Relaxed structures: HfPtAl

In HfPtAl, one Pt atom in 9 (next to 3 Al and 6 Hf) was replaced by Co, Pd or Ag. All runs used one cell of 27 atoms, in which the atoms and the lattice relaxed.

HfPtAl (P-62m), relaxed in PBEsol:
{"group": "P-62m", "cell": {"a": 7.087, "c": 3.554}, "sites": [["Al", "3g", 0, 0.2598, 0.5], ["Hf", "3f", 0, 0.6003, 0], ["Pt", "1a", 0, 0, 0], ["Pt", "2d", "1/3", "2/3", 0.5]]}

HfPtAl (P-62m), relaxed in HSE06:
{"group": "P-62m", "cell": {"a": 7.122, "c": 3.572}, "sites": [["Al", "3f", 0, 0.7416, 0], ["Hf", "3g", 0, 0.4003, 0.5], ["Pt", "1b", 0, 0, 0.5], ["Pt", "2c", "1/3", "2/3", 0]]}

Co substituting for Pt (next to 3 Al and 6 Hf) in HfPtAl (P-62m), 1 in 9, relaxed in PBEsol:
{"group": "R3", "cell": {"a": 12.309, "c": 10.443}, "sites": [["Al", "9b", 0.085, 0.5775, 0.8316], ["Al", "9b", 0.0865, 0.8434, 0.4975], ["Al", "9b", 0.0869, 0.5787, 0.5046], ["Co", "3a", 0, 0, 0.497], ["Hf", "9b", 0.1902, 0.0641, 0.6625], ["Hf", "9b", 0.1927, 0.0658, 0.3363], ["Hf", "9b", 0.1977, 0.4604, 0.6674], ["Pt", "3a", 0, 0, 0.1594], ["Pt", "3a", 0, 0, 0.8438], ["Pt", "9b", 0.0001, 0.3343, 0.1666], ["Pt", "9b", 0.0033, 0.6673, 0.3334]]}

Co substituting for Pt (next to 3 Al and 6 Hf) in HfPtAl (P-62m), 1 in 9, relaxed in HSE06:
{"group": "R3", "cell": {"a": 12.378, "c": 10.47}, "sites": [["Al", "9b", 0.0841, 0.5781, 0.833], ["Al", "9b", 0.0867, 0.8413, 0.8391], ["Al", "9b", 0.0877, 0.8423, 0.4946], ["Co", "3a", 0, 0, 0.4867], ["Hf", "9b", 0.1847, 0.062, 0.6604], ["Hf", "9b", 0.1963, 0.0676, 0.3355], ["Hf", "9b", 0.1971, 0.4599, 0.6693], ["Pt", "3a", 0, 0, 0.1645], ["Pt", "3a", 0, 0, 0.8514], ["Pt", "9b", 0.0008, 0.6713, 0.6667], ["Pt", "9b", 0.0011, 0.3334, 0.5006]]}

Pd substituting for Pt (next to 3 Al and 6 Hf) in HfPtAl (P-62m), 1 in 9, relaxed in PBEsol:
{"group": "R3", "cell": {"a": 12.285, "c": 10.638}, "sites": [["Al", "9b", 0.0859, 0.8403, 0.8326], ["Al", "9b", 0.0861, 0.5798, 0.1667], ["Al", "9b", 0.0863, 0.8401, 0.1674], ["Hf", "9b", 0.1991, 0.0664, 0.0009], ["Hf", "9b", 0.1993, 0.465, 0.0004], ["Hf", "9b", 0.1998, 0.4661, 0.3321], ["Pd", "3a", 0, 0, 0.8313], ["Pt", "3a", 0, 0, 0.1701], ["Pt", "3a", 0, 0, 0.4982], ["Pt", "9b", 0.0003, 0.6662, 0.6667], ["Pt", "9b", 0.0005, 0.3339, 0.5]]}

Pd substituting for Pt (next to 3 Al and 6 Hf) in HfPtAl (P-62m), 1 in 9, relaxed in HSE06:
{"group": "R3", "cell": {"a": 12.349, "c": 10.69}, "sites": [["Al", "9b", 0.0854, 0.8393, 0.8345], ["Al", "9b", 0.0857, 0.8391, 0.4989], ["Al", "9b", 0.0858, 0.5804, 0.8333], ["Hf", "9b", 0.198, 0.464, 0.6673], ["Hf", "9b", 0.1988, 0.0658, 0.6676], ["Hf", "9b", 0.1994, 0.4659, 0.9984], ["Pd", "3a", 0, 0, 0.4969], ["Pt", "3a", 0, 0, 0.1631], ["Pt", "3a", 0, 0, 0.8393], ["Pt", "9b", 0.0002, 0.6659, 0.3334], ["Pt", "9b", 0.0006, 0.3339, 0.1667]]}

Ag substituting for Pt (next to 3 Al and 6 Hf) in HfPtAl (P-62m), 1 in 9, relaxed in PBEsol:
{"group": "R3", "cell": {"a": 12.22, "c": 10.826}, "sites": [["Ag", "3a", 0, 0, 0.4934], ["Al", "9b", 0.0843, 0.5811, 0.1661], ["Al", "9b", 0.0843, 0.8387, 0.1716], ["Al", "9b", 0.0855, 0.8403, 0.8295], ["Hf", "9b", 0.1917, 0.0618, 0.001], ["Hf", "9b", 0.1938, 0.4578, 0.9978], ["Hf", "9b", 0.1974, 0.4629, 0.3344], ["Pt", "3a", 0, 0, 0.1815], ["Pt", "3a", 0, 0, 0.8234], ["Pt", "9b", 0.0004, 0.3336, 0.1666], ["Pt", "9b", 0.0048, 0.6667, 0.6668]]}

Ag substituting for Pt (next to 3 Al and 6 Hf) in HfPtAl (P-62m), 1 in 9, relaxed in HSE06:
{"group": "R3", "cell": {"a": 12.313, "c": 10.83}, "sites": [["Ag", "3a", 0, 0, 0.8268], ["Al", "9b", 0.0834, 0.5815, 0.4995], ["Al", "9b", 0.0838, 0.8386, 0.5056], ["Al", "9b", 0.0854, 0.8402, 0.1621], ["Hf", "9b", 0.1911, 0.0614, 0.3342], ["Hf", "9b", 0.1935, 0.4574, 0.3313], ["Hf", "9b", 0.1974, 0.4625, 0.6677], ["Pt", "3a", 0, 0, 0.1551], ["Pt", "3a", 0, 0, 0.516], ["Pt", "9b", 0, 0.3331, 0.8333], ["Pt", "9b", 0.0003, 0.6722, 0.3336]]}
